Crystal record: HfTiS3Se (Pm)

This crystal was modelled from HfZrS3Se (Pm; itself made from HfS2 by substitution) by replacing Zr by Ti.

We optimised the atoms and lattice with plane-wave r2SCAN+D3(BJ) in VASP, keeping the symmetry. For comparison we relaxed it with the hybrid HSE06+D3(BJ) (VASP) and rev-vdW-DF2 (VASP).

Computing times, on virtual CPUs of a shared Intel Xeon server
Method | k-points | One run
r2SCAN+D3(BJ) (VASP) | 6×10×6 | 4.2 min on 1 CPU
rev-vdW-DF2 (VASP) | 6×10×6 | 2.7 min on 1 CPU
r2SCAN+rVV10 (VASP) | 6×10×6 | 4.7 min on 2 CPUs
HSE06+D3(BJ) (VASP) | 3×4×3 | 1.8 min on 16 CPUs
One run is the wall time to compute the 6-atom cell from scratch, at fixed geometry with those k-points, plus any analysis of its bands, orbitals and charges, which differs between methods. Semilocal runs correct the energies, forces and stresses of HSE06+D3(BJ) (VASP) for a coarse k-mesh, and a single run's time leaves them out.

The formation energy's elemental references include the S8 molecule. HSE06+D3(BJ) (VASP): In tests on layered crystals, this functional made a layer's own lattice about 1% too small, and put the layers about 3% too close. The HSE06+D3(BJ) k-mesh is coarse, which can put its gap about 0.05 eV off. The density of states is a broadened average over interpolated bands, and can be 20% or more from the value at the Fermi level itself.

Band gap (eV): r2SCAN+D3(BJ) gives 0.32, HSE06+D3(BJ) gives 0.58, rev-vdW-DF2 gives 0.00
Formation energy (eV/atom): r2SCAN+D3(BJ) gives −1.639, HSE06+D3(BJ) gives −1.614, rev-vdW-DF2 gives −1.491
Volume per atom (Å³): r2SCAN+D3(BJ) gives 21.36, HSE06+D3(BJ) gives 19.97, rev-vdW-DF2 gives 21.12
Bulk modulus (GPa): r2SCAN+D3(BJ) gives 40, rev-vdW-DF2 gives 38
Density of states at E_F (states/eV per atom): rev-vdW-DF2 gives 0.09
Shear modulus (GPa): r2SCAN+D3(BJ) gives 28

In r2SCAN+D3(BJ) the valence edge is mainly S p and Se p; the conduction edge is mainly Ti d.

At 0 K, rev-vdW-DF2 finds no imaginary vibration at the zone centre.

The crystal is monoclinic (Pm). Its primitive cell in extended XYZ format, in Å:
6
Lattice="5.8778 0 -0.0008 0 3.5496 0 -0.0008 0 6.1435" pbc="T T T"
S 1.393 0 5.185
S 1.466 1.775 1.989
S 4.509 0 0.977
Se 4.311 1.775 4.155
Ti 0.008 1.775 0.004
Hf 0.067 0 3.047